Relaxed structures: Zn2TiO4

One point defect at a time was put into Zn2TiO4: Ti vacancy; Zn-on-Ti antisite. The perfect cell has 28 atoms. Its lattice was held, and the atoms relaxed.

A neutral Ti vacancy in Zn2TiO4 (P4122), 28-atom cell, spin-polarized, relaxed in PBE (VASP):
27
Lattice="6.08 0 0 0 6.08 0 0 0 8.4905" pbc="T T T"
Zn 0 1.627 0
O 4.844 0.023 0.06
O 4.637 3.084 0.182
Zn 1.421 4.551 1.122
Ti 4.447 2.94 2.013
Zn 4.548 0.001 2.067
O 3.214 1.551 2.205
O 5.948 1.679 2.16
O 3.087 4.444 2.247
O 5.877 4.509 2.262
Zn 1.519 1.534 3.205
O 4.46 3.177 4.131
Zn 0 4.519 4.245
Ti 3.04 4.618 4.245
O 4.466 5.918 4.228
O 1.614 5.918 4.262
O 1.62 3.177 4.36
Zn 4.561 1.534 5.286
O 2.992 4.444 6.243
O 0.203 4.509 6.229
O 2.866 1.551 6.285
O 0.132 1.679 6.331
Zn 1.532 0.001 6.423
Ti 1.633 2.94 6.478
Zn 4.659 4.551 7.368
O 1.443 3.084 8.308
O 1.236 0.023 8.431

A neutral Zn-on-Ti antisite in Zn2TiO4 (P4122), 28-atom cell, spin-polarized, relaxed in PBE (VASP):
28
Lattice="6.08 0 0 0 6.08 0 0 0 8.4905" pbc="T T T"
O 4.56 0.142 0.031
Zn 0 1.505 0
Zn 3.04 1.531 0
O 4.561 2.971 0.159
Zn 1.51 4.567 1.056
O 3.2 1.589 2.087
Zn 4.559 6.055 2.079
O 5.952 1.637 2.192
Ti 4.625 2.978 2.154
O 5.914 4.485 2.167
O 3.11 4.439 2.269
Zn 1.568 1.528 3.195
O 4.463 3.15 4.112
Zn 0 4.607 4.245
Ti 3.04 4.628 4.245
O 4.459 5.923 4.226
O 1.621 5.923 4.265
O 1.617 3.15 4.378
Zn 4.512 1.528 5.295
O 2.97 4.439 6.221
O 0.127 1.637 6.299
Ti 1.454 2.978 6.337
O 0.166 4.485 6.323
O 2.88 1.589 6.404
Zn 1.521 6.055 6.411
Zn 4.57 4.567 7.434
O 1.519 2.971 8.332
O 1.519 0.142 8.459
